Relaxed structures: HfTi3O8

A uniaxial stress strained HfTi3O8 along [010]. Positive strain is tensile. Indices refer to the conventional cell of the ordered crystal (Immm). On the tetragonal axes of the simpler crystal in which Ti and Hf aren't told apart, [010] is of the type <110>. The atoms and the rest of the lattice relaxed, so that the only stress is the imposed one.

HfTi3O8 (Immm), -0.75% uniaxial strain along [010], relaxed in PBE:
{"group": "Immm", "cell": {"a": 6.093, "b": 6.575, "c": 6.673}, "sites": [["Hf", "2c", 0, 0, 0.5], ["O", "4i", 0, 0, 0.1887], ["O", "4j", 0, 0.5, 0.3083], ["O", "8n", 0.2358, 0.3006, 0], ["Ti", "2d", 0, 0.5, 0], ["Ti", "4e", 0.2496, 0, 0]]}

HfTi3O8 (Immm), +0.75% uniaxial strain along [010], relaxed in PBE:
{"group": "Immm", "cell": {"a": 6.059, "b": 6.675, "c": 6.682}, "sites": [["Hf", "2c", 0, 0, 0.5], ["O", "4i", 0, 0, 0.1883], ["O", "4j", 0, 0.5, 0.3087], ["O", "8n", 0.2359, 0.3008, 0], ["Ti", "2d", 0, 0.5, 0], ["Ti", "4e", 0.2497, 0, 0]]}

HfTi3O8 (Immm), +1.5% uniaxial strain along [010], relaxed in PBE:
{"group": "Immm", "cell": {"a": 6.044, "b": 6.686, "c": 6.724}, "sites": [["Hf", "2d", 0, 0.5, 0], ["O", "4g", 0, 0.188, 0], ["O", "4h", 0, 0.3089, 0.5], ["O", "8m", 0.236, 0, 0.301], ["Ti", "2c", 0, 0, 0.5], ["Ti", "4e", 0.2498, 0, 0]]}

HfTi3O8 (Immm), +1.5% uniaxial strain along [010], other dimensions held, relaxed in PBE:
{"group": "Immm", "cell": {"a": 6.075, "b": 6.678, "c": 6.724}, "sites": [["Hf", "2d", 0, 0.5, 0], ["O", "4g", 0, 0.1878, 0], ["O", "4h", 0, 0.3091, 0.5], ["O", "8m", 0.2361, 0, 0.3012], ["Ti", "2c", 0, 0, 0.5], ["Ti", "4e", 0.2497, 0, 0]]}
